Monoclinic NiPtPd8Bi2 from first principles

This crystal was derived from PtPd4Bi (C2/m) by replacing 50% of the Pt by Ni in an ordered pattern.

Method
The DFT code relaxed the cell in r2SCAN, with the DFT code's soft PAW datasets, plane waves to 500 eV, Gaussian smearing of 0.1 eV. A copy was also relaxed with the hybrid HSE06, PBEsol and the machine-learned potential MACE-MPA-0.

Computing times, on virtual CPUs of a shared AMD EPYC server
Method | k-points | One run
r2SCAN | 7×5×5 | 1.9 min on 1 CPU
PBEsol | 7×5×5 | 77 s on 1 CPU
r2SCAN (second run) | 7×5×5 | 66 s on 1 CPU
HSE06 | 7×5×5 | 86 s on 8 CPUs
MACE-MPA-0 | n/a | under 1 s on 1 CPU
One run is the wall time to compute the 12-atom cell from scratch, at fixed geometry with those k-points, plus any analysis of its bands, orbitals and charges, which differs between methods.

The properties listed below are for a state with no moment on Ni. HSE06 tends to make a metal's bands too wide and its moments too large, so a GGA is often nearer to measurement. The density of states is a broadened average over interpolated bands, and can be 20% or more from the value at the Fermi level itself.

Structure
The crystal is monoclinic (C2/m). Its primitive cell in fractional coordinates:
a, b, c = 4.913, 6.333, 6.333 Å; α, β, γ = 84.95°, 97.8°, 97.8°
Pd 0.5 0.1681 0.8319
Pd 0 0.6749 0.3251
Pd 0.5 0.8319 0.1681
Pd 0 0.3251 0.6749
Pd 0.751 0.5903 0.9163
Pd 0.249 0.0837 0.4097
Pd 0.751 0.9163 0.5903
Pd 0.249 0.4097 0.0837
Ni 0 0 0
Pt 0.5 0.5 0.5
Bi 0.7548 0.2467 0.2467
Bi 0.2452 0.7533 0.7533

Stability
At 0 K, r2SCAN finds no imaginary vibration at the zone centre.

Properties
Property | r2SCAN | HSE06 | PBEsol | MACE-MPA-0
Formation energy (eV/atom) | −0.124 | −0.262 | −0.136 | −0.143
Volume per atom (Å³) | 16.08 | 15.97 | 15.72 | 16.53
Bulk modulus (GPa) | n/a | n/a | 175 | 145
Density of states within 0.4 eV of E_F (states/eV per atom) | 0.83 | 0.51 | 0.89 | n/a
Shear modulus (GPa) | n/a | n/a | 38 | 32
Debye temperature from elasticity (K) | n/a | n/a | 227 | 211

It has no band gap in r2SCAN, and the states at the Fermi level are mainly Pd d and Ni d. It has none in HSE06 either.